FeCo2F9 (P1)

The starting structure is that of FeF3 (P321), with the Fe on one of its sites replaced by Co.

Method
VASP relaxed the atoms and the lattice in PBE+U, with PBE PAW potentials (F, Fe_pv, Co), a 520 eV cutoff, Gaussian smearing of 0.05 eV, U = 5.3 eV on Fe d, U = 3.32 eV on Co d and 5×5×2 k-points along the computed cell's own vectors. r2SCAN was run once at that geometry, with no U, from the same starting spins. The spins are collinear and spin–orbit coupling is left out, so no moment has an orbital part. An atom's moment is the part within a sphere round it, so the atoms' moments needn't add up to the cell's. In a test, such moments on V to Ni lay typically 0.2 to 0.4 μB from measured ordered moments. In a test, a search of spin orders like the one below ended with antiparallel spins for three in four known antiferromagnets, and with parallel ones for seven in eight ferromagnets.

Computing times, on virtual CPUs of a shared Intel Xeon server
Method | k-points | Work | Runs | Total CPU time
PBE+U (VASP) | 5×5×2 | 1 cell of 24 atoms, relaxed | 53 | 58 h
r2SCAN (VASP) | 5×5×2 | 1 cell of 24 atoms, fixed geometry | 1 | 4.4 h
A total includes any relaxation, mostly from another method's geometry, and further runs for band edges, spin states, other properties or references, whose cells and meshes can differ.

The PBE+U formation energy is against the pure elements, each relaxed by the same method but with no U on Fe or Co. It includes the fitted corrections of Wang et al. (2021) that the Materials Project uses: −0.462 eV for each F, −2.256 eV for each Fe and −1.638 eV for each Co. In a test on known compounds, such values lay typically 0.05 eV per atom from measured enthalpies, and over 0.18 in one case of ten. It doesn't show whether the crystal is stable against other compounds.

Results
Property | Method and value
Net spin moment of the 24-atom cell | PBE+U gives 0.00 μB, r2SCAN gives 0.01 μB
Formation energy | PBE+U gives −2.359 eV/atom
Volume | PBE+U gives 13.24 Å³ per atom

In PBE+U the state given has antiparallel spins that cancel, and a gap at the computed k-points. Its spins started with sizes of 5 μB on Fe and 4 μB on Co. The cell was doubled to hold this order. The crystal was first relaxed from a start with parallel spins, and two other patterns of signs were then tried at that geometry. The lower lay 229 meV per atom of Co or Fe below the first state, so it was relaxed in its turn and was taken further. The first had parallel spins, with a net moment of 26.00 μB for this cell. An order that wasn't tried may lie lower. The same was done from low starting moments on Co, which ended 185 meV per atom higher, with up to 0.1 μB on Co. While the symmetry was kept, the lowest of these states had partly filled d levels and no gap. So it was relaxed again with no symmetry, which lets the d orbitals fill otherwise. That lowered it by 96 meV per atom, and gave the structure and values here. The orders weren't compared again. Any distortions of under 0.02 Å were then averaged out. The crystal started in the space group P321 and ended in P1. That change may belong to this one state at 0 K, and need not be seen in a sample.

Structure
The crystal is triclinic, P1 (No. 1), with a = 5.213 Å, b = 5.376 Å, c = 12.948 Å, α = 88.6°, β = 89.9°, γ = 61.2°. These and the sites are of the conventional cell, and the computed one has 24 atoms.

Element | Site | Position | Spin moment in PBE+U (μB) | Spin moment in r2SCAN (μB)
F | 1a | 0.2508, 0.6744, 0.5848 | −0.01 | 0.03
F | 1a | 0.7106, 0.1501, 0.6117 | 0.07 | −0.07
F | 1a | 0.1874, 0.2056, 0.5532 | 0.01 | 0.01
F | 1a | 0.9623, 0.5277, 0.7217 | 0.09 | −0.10
F | 1a | 0.4911, 0.4690, 0.7793 | −0.09 | 0.10
F | 1a | 0.4200, 0.9982, 0.7493 | 0.00 | 0.00
F | 1a | 0.8578, 0.8537, 0.8874 | −0.07 | 0.06
F | 1a | 0.9242, 0.3287, 0.9164 | 0.00 | −0.02
F | 1a | 0.3902, 0.7997, 0.9461 | −0.01 | 0.00
Fe | 1a | 0.9981, 0.9997, 0.0008 | 4.39 | −4.22
Co | 1a | 0.6661, 0.6660, 0.8336 | −3.22 | 3.17
Co | 1a | 0.3331, 0.3336, 0.6665 | 3.22 | −3.17
F | 1a | 0.0758, 0.6710, 0.0869 | −0.01 | −0.01
F | 1a | 0.6061, 0.1958, 0.0544 | 0.00 | −0.02
F | 1a | 0.1428, 0.1420, 0.1143 | −0.07 | 0.06
F | 1a | 0.0620, 0.4619, 0.2824 | 0.00 | 0.00
F | 1a | 0.5323, 0.5061, 0.2213 | −0.09 | 0.10
F | 1a | 0.5889, 0.9778, 0.2496 | 0.09 | −0.10
F | 1a | 0.7919, 0.8145, 0.4463 | 0.01 | 0.01
F | 1a | 0.7377, 0.3455, 0.4151 | 0.07 | −0.07
F | 1a | 0.2678, 0.8636, 0.3848 | −0.01 | 0.03
Fe | 1a | 0.0017, 0.9996, 0.4988 | −4.39 | 4.22
Co | 1a | 0.6672, 0.6653, 0.3335 | 3.23 | −3.17
Co | 1a | 0.3305, 0.3329, 0.1684 | −3.22 | 3.17